Computed properties of YHgSTe (R-3m)

YHgSTe was derived from LaAuSTe (R-3m) by replacing La by Y, then replacing Au by Hg.

We optimised the atoms and lattice with plane-wave r2SCAN+rVV10 in VASP, keeping the symmetry. For comparison we relaxed it with rev-vdW-DF2 (VASP).

Computing times, on virtual CPUs of a shared Intel Xeon server
Method | k-points | One run
r2SCAN+rVV10 (VASP) | 9×9×9 | 7.1 min on 16 CPUs
rev-vdW-DF2 (VASP) | 9×9×9 | 2.8 min on 16 CPUs
r2SCAN (VASP) | 9×9×9 | 4.2 min on 8 CPUs
TASK (VASP) | 9×9×9 | 15 min on 8 CPUs
HSE06 (VASP) | 5×5×5 | 61 min on 16 CPUs
One run is the wall time to compute the 8-atom cell from scratch, at fixed geometry with those k-points, plus any analysis of its bands, orbitals and charges, which differs between methods.

An atom moved by 1.6 Å as the cell relaxed, so its bonds may not be those that it was built with. A machine-learned potential finds that this structure, once disturbed, distorts and gains at least 98 meV per atom. The formation energy's elemental references include the S8 molecule. The density of states is a broadened average over interpolated bands, and can be 20% or more from the value at the Fermi level itself.

Method | Formation energy (eV/atom) | Volume per atom (Å³) | Density of states at E_F (states/eV per atom)
r2SCAN+rVV10 | −1.247 | 27.88 | 0.63
rev-vdW-DF2 | −1.122 | 27.95 | 0.67

It has no band gap in r2SCAN+rVV10, and the states at the Fermi level are mainly Te p and Hg s.

{"space_group": "R-3m (No. 166, hexagonal axes)", "abc_angstrom": [4.422, 4.422, 39.518], "angles": [90, 90, 120], "sites": [["S", "6c", 0, 0, 0.1931], ["Te", "6c", 0, 0, 0.4031], ["Y", "6c", 0, 0, 0.1214], ["Hg", "6c", 0, 0, 0.3099]]}